Relaxed structures: TaVIr10

Biaxial strain was applied to TaVIr10 in the (001) plane. Positive strain is tensile. Indices refer to the conventional cell of the ordered crystal (Imm2). On the hexagonal axes of the simpler crystal in which V and Ta aren't told apart, (001) is of the type {11-20}. The atoms and the rest of the lattice relaxed, so that the only stress is the imposed one.

TaVIr10 (Imm2), +1.2% biaxial strain in the (001) plane, relaxed in r2SCAN (VASP):
{"group": "Imm2", "cell": {"a": 8.366, "b": 8.867, "c": 4.732}, "sites": [["Ir", "4c", 0.1631, 0, 0.5022], ["Ir", "4c", 0.1691, 0.5, 0.4999], ["Ir", "4d", 0, 0.2484, 0.6598], ["Ir", "8e", 0.17, 0.2476, 0.1687], ["Ta", "2b", 0, 0.5, 0.0013], ["V", "2a", 0, 0, 0]]}

TaVIr10 (Imm2), +1.2% biaxial strain in the (001) plane, relaxed in PBEsol (VASP):
{"group": "Imm2", "cell": {"a": 8.325, "b": 8.822, "c": 4.709}, "sites": [["Ir", "4c", 0.1634, 0, 0.5023], ["Ir", "4c", 0.1691, 0.5, 0.4997], ["Ir", "4d", 0, 0.2483, 0.6603], ["Ir", "8e", 0.1697, 0.2475, 0.1685], ["Ta", "2b", 0, 0.5, 0.0012], ["V", "2a", 0, 0, 0.0001]]}

TaVIr10 (Imm2), +2.4% biaxial strain in the (001) plane, relaxed in r2SCAN (VASP):
{"group": "Imm2", "cell": {"a": 8.466, "b": 8.972, "c": 4.691}, "sites": [["Ir", "4c", 0.1615, 0, 0.5026], ["Ir", "4c", 0.1684, 0.5, 0.5012], ["Ir", "4d", 0, 0.2486, 0.6589], ["Ir", "8e", 0.1709, 0.2478, 0.1681], ["Ta", "2b", 0, 0.5, 0.002], ["V", "2a", 0, 0, 0.0003]]}

TaVIr10 (Imm2), +2.4% biaxial strain in the (001) plane, relaxed in PBEsol (VASP):
{"group": "Imm2", "cell": {"a": 8.424, "b": 8.926, "c": 4.669}, "sites": [["Ir", "4c", 0.1621, 0, 0.5026], ["Ir", "4c", 0.1687, 0.5, 0.501], ["Ir", "4d", 0, 0.2484, 0.6594], ["Ir", "8e", 0.1704, 0.2478, 0.1679], ["Ta", "2b", 0, 0.5, 0.002], ["V", "2a", 0, 0, 0.0005]]}

TaVIr10 (Imm2), +3.6% biaxial strain in the (001) plane, relaxed in r2SCAN (VASP):
{"group": "Imm2", "cell": {"a": 8.565, "b": 9.078, "c": 4.651}, "sites": [["Ir", "4c", 0.1596, 0, 0.5028], ["Ir", "4c", 0.1675, 0.5, 0.5023], ["Ir", "4d", 0, 0.2487, 0.6578], ["Ir", "8e", 0.1722, 0.2481, 0.1678], ["Ta", "2b", 0, 0.5, 0.0026], ["V", "2a", 0, 0, 0.0002]]}

TaVIr10 (Imm2), +3.6% biaxial strain in the (001) plane, relaxed in PBEsol (VASP):
{"group": "Imm2", "cell": {"a": 8.522, "b": 9.031, "c": 4.63}, "sites": [["Ir", "4c", 0.1605, 0, 0.5029], ["Ir", "4c", 0.1682, 0.5, 0.5022], ["Ir", "4d", 0, 0.2486, 0.6583], ["Ir", "8e", 0.1715, 0.248, 0.1674], ["Ta", "2b", 0, 0.5, 0.0028], ["V", "2a", 0, 0, 0.0007]]}

TaVIr10 (Imm2), +3.6% biaxial strain in the (001) plane, other dimensions held, relaxed in r2SCAN (VASP):
{"group": "Imm2", "cell": {"a": 8.565, "b": 9.078, "c": 4.776}, "sites": [["Ir", "4c", 0.1614, 0, 0.5017], ["Ir", "4c", 0.1681, 0.5, 0.5008], ["Ir", "4d", 0, 0.2486, 0.6577], ["Ir", "8e", 0.1724, 0.2482, 0.1698], ["Ta", "2b", 0, 0.5, 0.0013], ["V", "2a", 0, 0, 0.9994]]}

TaVIr10 (Imm2), +3.6% biaxial strain in the (001) plane, other dimensions held, relaxed in PBEsol (VASP):
{"group": "Imm2", "cell": {"a": 8.522, "b": 9.031, "c": 4.752}, "sites": [["Ir", "4c", 0.1621, 0, 0.5019], ["Ir", "4c", 0.1685, 0.5, 0.5007], ["Ir", "4d", 0, 0.2485, 0.6582], ["Ir", "8e", 0.1717, 0.2481, 0.1693], ["Ta", "2b", 0, 0.5, 0.0015], ["V", "2a", 0, 0, 0.9999]]}
